Relaxed structures: In2PAs

The P and As atoms of In2PAs were arranged in different patterns on the sites that they share. All patterns used one cell of 16 atoms with 8 of these sites, and the atoms and the lattice relaxed.

In2PAs (Fdd2), relaxed in PBEsol (VASP):
{"group": "Fdd2", "cell": {"a": 8.463, "b": 8.47, "c": 11.944}, "sites": [["As", "8a", 0, 0, 0.25], ["In", "16b", 0.0056, 0.2556, 0.125], ["P", "8a", 0, 0, 0.75]]}

In2PAs (Pmm2), relaxed in PBEsol (VASP):
{"group": "Pmm2", "cell": {"a": 4.23, "b": 4.233, "c": 5.981}, "sites": [["As", "1a", 0, 0, 0], ["In", "1b", 0, 0.5, 0.2583], ["In", "1c", 0.5, 0, 0.7416], ["P", "1d", 0.5, 0.5, 0.5]]}
